Relaxed structures: SiSn

In SiSn, every Si atom was replaced by Ti or Ta. Each began in the structure of SiSn, and the atoms and the lattice relaxed within its symmetry.

TiSn (P-3m1), spin-polarized, unstable to distortion according to a learned potential, relaxed in PBE (VASP):
{"group": "P-3m1", "cell": {"a": 4.409, "c": 5.795}, "sites": [["Sn", "2d", "1/3", "2/3", 0.3621], ["Ti", "2d", "1/3", "2/3", 0.8842]]}

TaSn (P-3m1), unstable to distortion according to a learned potential, relaxed in PBE (VASP):
{"group": "P-3m1", "cell": {"a": 4.436, "c": 5.816}, "sites": [["Sn", "2d", "1/3", "2/3", 0.3628], ["Ta", "2d", "1/3", "2/3", 0.8855]]}
